Relaxed structures: WAlO4

In WAlO4, a fraction x of the Al atoms was replaced by In. Every composition used one cell of 12 atoms with 2 of these sites, and the atoms and the lattice relaxed.

W2AlInO8 (Pmmm), unstable to distortion according to a learned potential, relaxed in PBEsol (VASP):
{"group": "Pmmm", "cell": {"a": 3.021, "b": 6.605, "c": 6.733}, "sites": [["Al", "1g", 0, 0.5, 0.5], ["In", "1d", 0.5, 0, 0.5], ["O", "2m", 0, 0.2937, 0], ["O", "2n", 0, 0.2252, 0.5], ["O", "2s", 0.5, 0, 0.1826], ["O", "2t", 0.5, 0.5, 0.2829], ["W", "1a", 0, 0, 0], ["W", "1f", 0.5, 0.5, 0]]}

WInO4 (Pmmm), relaxed in PBEsol (VASP):
{"group": "Pmmm", "cell": {"a": 3.054, "b": 6.802, "c": 7.055}, "sites": [["In", "1d", 0.5, 0, 0.5], ["In", "1g", 0, 0.5, 0.5], ["O", "2m", 0, 0.2917, 0], ["O", "2n", 0, 0.2044, 0.5], ["O", "2s", 0.5, 0, 0.1767], ["O", "2t", 0.5, 0.5, 0.2643], ["W", "1a", 0, 0, 0], ["W", "1f", 0.5, 0.5, 0]]}
